Relaxed structures: SrMgCu2

In SrMgCu2, every Cu atom was replaced by Zn, Pd or Ag. Each began in the structure of SrMgCu2, and the atoms and the lattice relaxed within its symmetry.

SrMgCu2 (R-3m), relaxed in PBEsol (our DFT code):
{"group": "R-3m", "cell": {"a": 4.438, "c": 15.641}, "sites": [["Cu", "6c", 0, 0, 0.1914], ["Mg", "3b", 0, 0, 0.5], ["Sr", "3a", 0, 0, 0]]}

SrMgCu2 (R-3m), relaxed in BLYP (VASP):
{"group": "R-3m", "cell": {"a": 4.557, "c": 16.156}, "sites": [["Cu", "6c", 0, 0, 0.1941], ["Mg", "3b", 0, 0, 0.5], ["Sr", "3a", 0, 0, 0]]}

SrMgCu2 (R-3m), relaxed in BEEF-vdW (VASP):
{"group": "R-3m", "cell": {"a": 4.557, "c": 15.857}, "sites": [["Cu", "6c", 0, 0, 0.1959], ["Mg", "3b", 0, 0, 0.5], ["Sr", "3a", 0, 0, 0]]}

SrMgCu2 (R-3m), relaxed in r2SCAN+SOC (our DFT code):
{"group": "R-3m", "cell": {"a": 4.462, "c": 15.965}, "sites": [["Cu", "6c", 0, 0, 0.19], ["Mg", "3b", 0, 0, 0.5], ["Sr", "3a", 0, 0, 0]]}

SrMgCu2 (R-3m), relaxed in HSE06 (our DFT code):
{"group": "R-3m", "cell": {"a": 4.529, "c": 16.078}, "sites": [["Cu", "6c", 0, 0, 0.1912], ["Mg", "3b", 0, 0, 0.5], ["Sr", "3a", 0, 0, 0]]}

SrMgCu2 (R-3m), relaxed in HISS (our DFT code):
{"group": "R-3m", "cell": {"a": 4.537, "c": 16.111}, "sites": [["Cu", "6c", 0, 0, 0.1907], ["Mg", "3b", 0, 0, 0.5], ["Sr", "3a", 0, 0, 0]]}

SrMgZn2 (R-3m), relaxed in BLYP (VASP):
{"group": "R-3m", "cell": {"a": 4.72, "c": 16.739}, "sites": [["Mg", "3b", 0, 0, 0.5], ["Sr", "3a", 0, 0, 0], ["Zn", "6c", 0, 0, 0.203]]}

SrMgZn2 (R-3m), relaxed in r2SCAN+SOC (our DFT code):
{"group": "R-3m", "cell": {"a": 4.598, "c": 16.629}, "sites": [["Mg", "3b", 0, 0, 0.5], ["Sr", "3a", 0, 0, 0], ["Zn", "6c", 0, 0, 0.1948]]}

SrMgZn2 (R-3m), relaxed in HSE06 (our DFT code):
{"group": "R-3m", "cell": {"a": 4.658, "c": 16.785}, "sites": [["Mg", "3b", 0, 0, 0.5], ["Sr", "3a", 0, 0, 0], ["Zn", "6c", 0, 0, 0.1952]]}

SrMgZn2 (R-3m), relaxed in HISS (our DFT code):
{"group": "R-3m", "cell": {"a": 4.644, "c": 16.862}, "sites": [["Mg", "3b", 0, 0, 0.5], ["Sr", "3a", 0, 0, 0], ["Zn", "6c", 0, 0, 0.1935]]}

SrMgPd2 (R-3m), relaxed in PBEsol (our DFT code):
{"group": "R-3m", "cell": {"a": 4.528, "c": 15.251}, "sites": [["Mg", "3b", 0, 0, 0.5], ["Pd", "6c", 0, 0, 0.2], ["Sr", "3a", 0, 0, 0]]}

SrMgPd2 (R-3m), relaxed in BLYP (VASP):
{"group": "R-3m", "cell": {"a": 4.636, "c": 15.917}, "sites": [["Mg", "3b", 0, 0, 0.5], ["Pd", "6c", 0, 0, 0.2015], ["Sr", "3a", 0, 0, 0]]}

SrMgPd2 (R-3m), relaxed in r2SCAN+SOC (our DFT code):
{"group": "R-3m", "cell": {"a": 4.554, "c": 15.511}, "sites": [["Mg", "3b", 0, 0, 0.5], ["Pd", "6c", 0, 0, 0.1991], ["Sr", "3a", 0, 0, 0]]}

SrMgPd2 (R-3m), relaxed in HSE06 (our DFT code):
{"group": "R-3m", "cell": {"a": 4.57, "c": 15.502}, "sites": [["Mg", "3b", 0, 0, 0.5], ["Pd", "6c", 0, 0, 0.2008], ["Sr", "3a", 0, 0, 0]]}

SrMgPd2 (R-3m), relaxed in HISS (our DFT code):
{"group": "R-3m", "cell": {"a": 4.573, "c": 15.482}, "sites": [["Mg", "3b", 0, 0, 0.5], ["Pd", "6c", 0, 0, 0.2017], ["Sr", "3a", 0, 0, 0]]}

SrMgAg2 (R-3m), relaxed in PBEsol (our DFT code):
{"group": "R-3m", "cell": {"a": 4.72, "c": 15.725}, "sites": [["Ag", "6c", 0, 0, 0.2015], ["Mg", "3b", 0, 0, 0.5], ["Sr", "3a", 0, 0, 0]]}

SrMgAg2 (R-3m), relaxed in BLYP (VASP):
{"group": "R-3m", "cell": {"a": 4.852, "c": 16.381}, "sites": [["Ag", "6c", 0, 0, 0.2049], ["Mg", "3b", 0, 0, 0.5], ["Sr", "3a", 0, 0, 0]]}

SrMgAg2 (R-3m), relaxed in BEEF-vdW (VASP):
{"group": "R-3m", "cell": {"a": 4.864, "c": 15.929}, "sites": [["Ag", "6c", 0, 0, 0.207], ["Mg", "3b", 0, 0, 0.5], ["Sr", "3a", 0, 0, 0]]}

SrMgAg2 (R-3m), relaxed in r2SCAN+SOC (our DFT code):
{"group": "R-3m", "cell": {"a": 4.755, "c": 16.071}, "sites": [["Ag", "6c", 0, 0, 0.2001], ["Mg", "3b", 0, 0, 0.5], ["Sr", "3a", 0, 0, 0]]}

SrMgAg2 (R-3m), relaxed in HSE06 (our DFT code):
{"group": "R-3m", "cell": {"a": 4.809, "c": 16.144}, "sites": [["Ag", "6c", 0, 0, 0.2006], ["Mg", "3b", 0, 0, 0.5], ["Sr", "3a", 0, 0, 0]]}

SrMgAg2 (R-3m), relaxed in HISS (our DFT code):
{"group": "R-3m", "cell": {"a": 4.82, "c": 16.202}, "sites": [["Ag", "6c", 0, 0, 0.1998], ["Mg", "3b", 0, 0, 0.5], ["Sr", "3a", 0, 0, 0]]}

SrMgZn2 (R-3m), held on the lattice of SrMgCu2, relaxed in r2SCAN (our DFT code):
{"group": "R-3m", "cell": {"a": 4.462, "c": 15.965}, "sites": [["Mg", "3b", 0, 0, 0.5], ["Sr", "3a", 0, 0, 0], ["Zn", "6c", 0, 0, 0.1978]]}

SrMgZn2 (R-3m), held on the lattice of SrMgCu2, relaxed in PBEsol (our DFT code):
{"group": "R-3m", "cell": {"a": 4.438, "c": 15.641}, "sites": [["Mg", "3b", 0, 0, 0.5], ["Sr", "3a", 0, 0, 0], ["Zn", "6c", 0, 0, 0.2]]}

SrMgZn2 (R-3m), held on the lattice of SrMgCu2, relaxed in BLYP (VASP):
{"group": "R-3m", "cell": {"a": 4.557, "c": 16.156}, "sites": [["Mg", "3b", 0, 0, 0.5], ["Sr", "3a", 0, 0, 0], ["Zn", "6c", 0, 0, 0.2043]]}

SrMgZn2 (R-3m), held on the lattice of SrMgCu2, relaxed in r2SCAN+SOC (our DFT code):
{"group": "R-3m", "cell": {"a": 4.462, "c": 15.965}, "sites": [["Mg", "3b", 0, 0, 0.5], ["Sr", "3a", 0, 0, 0], ["Zn", "6c", 0, 0, 0.1978]]}

SrMgZn2 (R-3m), held on the lattice of SrMgCu2, relaxed in HSE06 (our DFT code):
{"group": "R-3m", "cell": {"a": 4.529, "c": 16.078}, "sites": [["Mg", "3b", 0, 0, 0.5], ["Sr", "3a", 0, 0, 0], ["Zn", "6c", 0, 0, 0.198]]}

SrMgZn2 (R-3m), held on the lattice of SrMgCu2, relaxed in HISS (our DFT code):
{"group": "R-3m", "cell": {"a": 4.537, "c": 16.111}, "sites": [["Mg", "3b", 0, 0, 0.5], ["Sr", "3a", 0, 0, 0], ["Zn", "6c", 0, 0, 0.1969]]}
